Relaxed structures from a DFT study of La on Ba's site in BaTiO3 (P4mm)

They can include metastable forms and reference structures, such as a clean host or a free molecule. Learned potentials proposed many of the starting structures, and made any amorphous part.

A periodic cell (Ba11LaO36Ti12, charge +1), relaxed in r2SCAN:
60
Lattice="-3.972 -7.944 -4.1134 3.972 -7.944 4.1134 -7.944 3.972 4.1134" pbc="T T T"
Ti -5.941 -5.982 -2.169
O -1.98 -11.919 -2.02
O -3.965 -9.903 -2.027
O -5.924 -7.936 -2.019
O -2.007 -7.944 -2.028
O -7.944 -5.956 -2.02
O -3.967 -5.981 -2.034
O -1.976 -3.972 -2.024
Ba -3.978 -7.947 -0.025
Ba -7.928 -3.981 -0.044
Ba -3.965 -3.97 -0.032
O -1.922 -13.961 0.097
O -5.965 -9.939 0.125
O -1.992 -9.92 0.111
O -5.947 -5.962 0.103
O -1.988 -5.968 0.104
O -9.996 -5.896 0.097
O -5.955 -1.983 0.106
O -1.913 -1.917 0.093
Ti -2.004 -5.976 1.943
Ti -9.955 -5.941 1.946
Ti -5.965 -5.941 1.942
Ti -9.95 -2.012 1.944
Ti -5.973 -1.988 1.94
Ti -1.987 -1.987 1.94
Ti -5.951 -9.91 1.967
Ti -1.996 -9.941 1.951
O -1.967 -11.917 2.09
O -3.982 -9.944 2.114
O 0.012 -9.914 2.104
O -5.974 -7.957 2.122
O -1.99 -7.94 2.113
O -3.975 -5.959 2.099
O 0.009 -5.974 2.108
O -7.952 -5.948 2.08
O -5.952 -3.972 2.1
O -1.97 -3.958 2.086
O -7.946 -1.999 2.079
O -3.954 -1.972 2.078
O -5.971 0.005 2.121
O -6.031 -11.92 2.2
O -7.945 -10 2.188
O 2.063 -7.944 2.191
Ba -7.961 -7.929 4.077
Ba -3.972 -7.94 4.084
Ba -0.005 -7.941 4.089
Ba -7.951 -3.973 4.081
Ba -3.963 -3.965 4.064
Ba 0 -3.976 4.086
Ba -7.96 -0.015 4.083
Ba -3.968 0.002 4.08
O -6.021 -9.992 4.211
O -5.945 -5.939 4.236
O -2.003 -5.94 4.241
O -5.942 -2.003 4.237
Ti -5.976 -5.972 6.076
Ti -1.979 -5.967 6.078
Ti -5.976 -1.976 6.078
O -3.971 -5.893 6.299
La -3.991 -3.976 8.026

A periodic cell (Ba25LaO78Ti26, charge +1), relaxed in r2SCAN:
130
Lattice="11.9159 3.972 0 0 11.9159 -4.1134 3.972 0 12.3402" pbc="T T T"
Ti 1.965 9.943 -2.153
Ti 5.957 9.929 -2.15
Ti 9.926 9.928 -2.147
Ti 9.933 13.912 -2.15
O 5.96 7.942 -1.995
O 1.978 7.957 -2.015
O 3.965 9.937 -2.016
O 7.953 9.927 -1.994
O 11.916 9.931 -1.996
O 1.954 11.918 -2.017
O 5.968 11.918 -1.995
O 9.94 11.931 -2.017
O 7.961 13.912 -2.018
O 11.919 13.938 -2.019
Ba 3.967 3.968 -0.013
Ba 7.928 3.972 -0.014
Ba 3.969 7.945 -0.021
Ba 7.943 7.94 -0.012
Ba 11.916 7.95 -0.014
Ba 3.972 11.914 -0.024
Ba 7.945 11.916 -0.021
Ba 11.914 11.92 -0.018
O 1.917 1.917 0.112
O 5.958 1.983 0.119
O 10.002 5.886 0.113
O 1.987 5.966 0.118
O 5.949 5.959 0.122
O 1.983 9.935 0.113
O 5.958 9.926 0.117
O 9.929 9.937 0.121
O 9.934 13.907 0.116
Ti 1.966 1.97 1.959
Ti 5.949 1.983 1.957
Ti 9.939 5.941 1.964
Ti 1.982 5.957 1.959
Ti 5.951 5.958 1.963
Ti 1.984 9.93 1.956
Ti 5.954 9.928 1.957
Ti 9.927 9.931 1.963
Ti 9.926 13.902 1.962
O 3.963 1.976 2.096
O 1.979 3.962 2.097
O 5.953 3.97 2.118
O 9.966 3.977 2.095
O 7.957 5.949 2.098
O 11.918 5.926 2.094
O 3.972 5.957 2.12
O 1.987 7.948 2.119
O 5.961 7.944 2.123
O 9.94 7.936 2.097
O 3.974 9.929 2.111
O 7.946 9.926 2.121
O 11.918 9.934 2.115
O 5.961 11.915 2.114
O 9.929 11.92 2.118
O 11.92 13.904 2.121
Ba 3.968 3.968 4.089
Ba 7.944 3.972 4.094
Ba 11.913 3.971 4.102
Ba 3.97 7.945 4.095
Ba 7.947 7.941 4.088
Ba 11.915 7.942 4.089
Ba 3.967 11.915 4.089
Ba 7.949 11.915 4.089
Ba 11.914 11.917 4.091
O 1.982 1.981 4.228
O 5.959 1.984 4.225
O 5.961 5.961 4.238
O 9.935 5.956 4.233
O 9.93 9.927 4.24
O 13.903 9.928 4.237
O 9.93 13.903 4.244
O 5.945 9.946 4.257
O 13.917 13.916 4.258
Ti 5.953 1.979 6.065
Ti 5.953 5.948 6.079
Ti 9.926 5.956 6.078
Ti 13.9 5.951 6.071
Ti 5.966 9.919 6.095
Ti 9.94 9.929 6.081
Ti 13.903 9.914 6.077
Ti 9.928 13.898 6.082
Ti 13.891 13.888 6.094
O 3.974 1.986 6.223
O 7.944 1.988 6.23
O 5.96 3.968 6.231
O 9.932 3.974 6.236
O 13.902 3.972 6.229
O 3.975 5.953 6.231
O 7.944 5.966 6.23
O 11.92 5.962 6.236
O 9.928 7.948 6.232
O 13.903 7.939 6.234
O 5.947 7.955 6.241
O 7.938 9.946 6.237
O 11.925 9.933 6.228
O 9.94 11.919 6.231
O 13.916 11.925 6.242
O 11.932 13.915 6.241
O 3.975 10 6.32
O 5.889 11.914 6.319
La 3.972 11.912 8.056
Ba 3.971 3.969 8.207
Ba 7.944 3.973 8.203
Ba 11.916 3.972 8.209
Ba 3.974 7.933 8.211
Ba 7.938 7.947 8.211
Ba 11.915 7.943 8.21
Ba 7.953 11.912 8.213
Ba 11.915 11.913 8.212
O 5.889 10 8.34
O 13.974 13.973 8.34
O 5.944 1.97 8.372
O 5.958 5.949 8.354
O 13.918 5.942 8.375
O 9.929 5.961 8.357
O 9.938 9.928 8.351
O 13.901 9.921 8.354
Ti 5.964 1.997 10.21
Ti 5.948 5.967 10.192
Ti 9.915 5.954 10.197
Ti 13.887 5.964 10.213
O 9.919 3.968 10.345
O 7.938 5.956 10.344
O 3.974 1.914 10.433
O 7.934 1.97 10.351
O 5.945 3.961 10.354
O 13.977 3.97 10.439
O 11.927 5.942 10.355
O 13.915 7.93 10.357

A periodic cell (Ba11LaO36Ti12, charge +1), relaxed in HSE06:
60
Lattice="-3.972 -7.944 -4.1134 3.972 -7.944 4.1134 -7.944 3.972 4.1134" pbc="T T T"
Ti -5.941 -5.984 -2.187
O -1.98 -11.916 -2.012
O -3.959 -9.904 -2.019
O -5.924 -7.933 -2.017
O -2.007 -7.941 -2.019
O -7.939 -5.954 -2.018
O -3.963 -5.981 -2.025
O -1.977 -3.97 -2.014
Ba -7.937 -3.978 -0.052
Ba -3.972 -3.972 -0.051
Ba -3.98 -7.948 -0.046
O -1.922 -13.96 0.125
O -1.991 -9.921 0.138
O -5.949 -5.962 0.132
O -1.988 -5.968 0.132
O -9.991 -5.898 0.125
O -5.958 -1.984 0.132
O -1.915 -1.92 0.121
O -5.97 -9.941 0.156
Ti -1.997 -9.942 1.931
Ti -2.008 -5.977 1.924
Ti -9.958 -5.939 1.926
Ti -5.969 -5.943 1.925
Ti -9.955 -2.012 1.925
Ti -5.977 -1.991 1.921
Ti -1.989 -1.987 1.922
Ti -5.954 -9.91 1.951
O -1.968 -11.915 2.091
O -3.978 -9.946 2.116
O 0.017 -9.914 2.112
O -5.97 -7.959 2.121
O -1.992 -7.938 2.114
O -3.968 -5.959 2.102
O 0.015 -5.973 2.115
O -7.945 -5.949 2.086
O -5.948 -3.973 2.1
O -1.969 -3.954 2.086
O -7.942 -1.998 2.086
O -3.948 -1.973 2.081
O -5.97 0.006 2.12
O -6.023 -11.92 2.203
O -7.94 -9.999 2.198
O 2.062 -7.942 2.203
Ba -3.972 -3.967 4.049
Ba -7.951 -7.929 4.06
Ba -3.983 -7.943 4.066
Ba -0.015 -7.943 4.069
Ba -7.95 -3.974 4.058
Ba -0.004 -3.974 4.061
Ba -7.954 -0.017 4.063
Ba -3.977 0.002 4.061
O -6.02 -9.992 4.239
O -5.943 -5.936 4.268
O -2.007 -5.937 4.27
O -5.939 -2.006 4.267
Ti -5.98 -5.975 6.06
Ti -1.981 -5.97 6.061
Ti -5.982 -1.973 6.06
O -3.966 -5.895 6.309
La -3.984 -3.978 7.987

A periodic cell (Ba11LaO36Ti12, net moment 1 μB), relaxed in HSE06:
60
Lattice="-3.972 -7.944 -4.1134 3.972 -7.944 4.1134 -7.944 3.972 4.1134" pbc="T T T"
Ti -5.933 -5.978 -2.177
O -1.973 -11.923 -2.016
O -3.954 -9.916 -2.009
O -5.932 -7.939 -2.013
O -2 -7.945 -2.022
O -7.959 -5.958 -2.014
O -3.954 -5.978 -2.015
O -1.971 -3.962 -2.019
Ba -7.934 -3.978 -0.052
Ba -3.974 -7.949 -0.045
Ba -3.967 -3.971 -0.048
O -1.921 -13.96 0.115
O -5.972 -9.942 0.15
O -1.989 -9.921 0.126
O -5.951 -5.963 0.125
O -1.987 -5.968 0.121
O -9.99 -5.901 0.12
O -5.958 -1.983 0.124
O -1.915 -1.918 0.111
Ti -1.993 -9.938 1.939
Ti -2.008 -5.972 1.931
Ti -9.959 -5.937 1.934
Ti -5.966 -5.947 1.929
Ti -9.955 -2.016 1.932
Ti -5.966 -1.995 1.926
Ti -1.979 -1.978 1.93
Ti -5.945 -9.912 1.956
O -1.975 -11.915 2.088
O -3.994 -9.943 2.117
O 0.027 -9.913 2.113
O -5.977 -7.959 2.118
O -1.996 -7.937 2.112
O -3.98 -5.961 2.103
O 0.027 -5.972 2.117
O -7.945 -5.95 2.091
O -5.957 -3.972 2.095
O -1.979 -3.959 2.083
O -7.944 -1.999 2.091
O -3.968 -1.975 2.083
O -5.979 0.011 2.115
O -6.026 -11.918 2.199
O -7.941 -10 2.203
O 2.059 -7.941 2.192
Ba -3.97 -3.966 4.047
Ba -7.954 -7.931 4.067
Ba -3.977 -7.945 4.069
Ba -0.006 -7.942 4.073
Ba -7.95 -3.974 4.064
Ba 0.002 -3.974 4.067
Ba -7.956 -0.015 4.068
Ba -3.975 0.002 4.062
O -6.017 -9.987 4.233
O -5.942 -5.936 4.258
O -2.007 -5.937 4.261
O -5.94 -2.004 4.259
Ti -5.983 -5.979 6.063
Ti -1.971 -5.974 6.064
Ti -5.986 -1.971 6.065
O -3.97 -5.889 6.314
La -3.986 -3.974 7.974

A periodic cell (Ba11LaO36Ti12, charge +1), relaxed in DD-RSH-CAM:
60
Lattice="-3.972 -7.944 -4.1134 3.972 -7.944 4.1134 -7.944 3.972 4.1134" pbc="T T T"
Ti -5.942 -5.984 -2.192
O -1.98 -11.916 -2.015
O -3.959 -9.904 -2.02
O -5.924 -7.932 -2.019
O -2.007 -7.941 -2.022
O -7.938 -5.955 -2.018
O -3.963 -5.981 -2.026
O -1.978 -3.97 -2.017
Ba -7.934 -3.978 -0.058
Ba -3.972 -3.973 -0.054
Ba -3.98 -7.948 -0.048
O -1.921 -13.961 0.133
O -1.991 -9.921 0.148
O -5.949 -5.963 0.141
O -1.988 -5.968 0.141
O -9.992 -5.898 0.134
O -5.957 -1.984 0.141
O -1.914 -1.919 0.129
O -5.969 -9.942 0.166
Ti -5.954 -9.91 1.948
Ti -1.999 -9.941 1.927
Ti -2.009 -5.976 1.92
Ti -9.959 -5.939 1.923
Ti -5.97 -5.943 1.92
Ti -9.956 -2.013 1.921
Ti -5.977 -1.991 1.917
Ti -1.989 -1.986 1.917
O -1.968 -11.915 2.089
O -3.977 -9.945 2.116
O 0.018 -9.914 2.111
O -5.97 -7.958 2.121
O -1.991 -7.937 2.112
O -3.967 -5.958 2.102
O 0.016 -5.972 2.114
O -7.944 -5.948 2.084
O -5.949 -3.973 2.099
O -1.969 -3.953 2.085
O -7.941 -1.999 2.084
O -3.946 -1.973 2.08
O -5.969 0.006 2.119
O -6.025 -11.92 2.203
O -7.939 -9.999 2.198
O 2.062 -7.942 2.201
Ba -3.971 -3.966 4.043
Ba -7.954 -7.928 4.057
Ba -3.98 -7.942 4.062
Ba -0.015 -7.943 4.066
Ba -7.952 -3.974 4.055
Ba -0.004 -3.973 4.059
Ba -7.956 -0.018 4.06
Ba -3.975 0.002 4.057
O -6.02 -9.992 4.248
O -5.943 -5.936 4.279
O -2.006 -5.938 4.281
O -5.94 -2.005 4.279
Ti -5.982 -5.975 6.058
Ti -1.981 -5.971 6.058
Ti -5.983 -1.973 6.059
O -3.965 -5.894 6.309
La -3.987 -3.978 7.985

A periodic cell (Ba11LaO36Ti12, net moment 1 μB), relaxed in DD-RSH-CAM:
60
Lattice="-3.972 -7.944 -4.1134 3.972 -7.944 4.1134 -7.944 3.972 4.1134" pbc="T T T"
Ti -5.941 -5.974 -2.138
O -1.965 -11.918 -2.002
O -3.943 -9.944 -2.005
O -1.975 -7.963 -2.027
O -3.861 -5.982 -2.011
O -1.957 -3.948 -2.026
Ba -7.954 -3.963 -0.058
Ba -3.966 -7.953 -0.049
Ba -3.955 -3.961 -0.049
O -1.892 -13.987 0.092
O -1.979 -9.901 0.139
O -5.957 -5.961 0.093
O -1.969 -5.965 0.139
O -10.001 -5.91 0.14
O -5.959 -1.97 0.129
O -1.923 -1.945 0.125
O -5.969 -9.959 0.159
Ti -1.979 -9.955 1.937
Ti -5.947 -9.913 1.947
Ti -2.021 -5.967 1.932
Ti -9.978 -5.934 1.927
Ti -5.988 -5.947 1.903
Ti -9.972 -2.023 1.923
Ti -5.979 -1.991 1.914
Ti -1.983 -1.956 1.925
O -1.971 -11.807 2.104
O -3.995 -9.919 2.108
O 0.029 -9.89 2.111
O -5.976 -7.945 2.097
O -1.988 -7.902 2.13
O -7.92 -5.96 2.071
O -3.979 -5.959 2.078
O 0.031 -5.964 2.13
O -5.957 -3.987 2.078
O -1.974 -3.991 2.104
O -7.918 -2.004 2.095
O -3.982 -2.001 2.083
O -1.957 -0.112 2.113
O -5.994 0 2.114
O -4.077 1.997 2.111
O -6.051 -11.903 2.207
O -7.928 -9.989 2.19
O 2.068 -7.941 2.193
Ba -3.981 -3.966 4.043
Ba -7.955 -7.94 4.06
Ba -3.985 -7.942 4.058
Ba 0.001 -7.934 4.071
Ba -7.94 -3.969 4.07
Ba 0.005 -3.983 4.072
Ba -7.958 -0.019 4.066
Ba -3.994 -0.018 4.058
O -5.999 -9.984 4.234
O -5.941 -5.938 4.26
O -2.028 -5.939 4.267
O -5.939 -2.002 4.288
Ti -5.968 -5.986 6.053
Ti -1.965 -5.976 6.061
Ti -5.995 -1.964 6.095
O -3.993 -5.879 6.32
La -4.016 -3.95 7.94
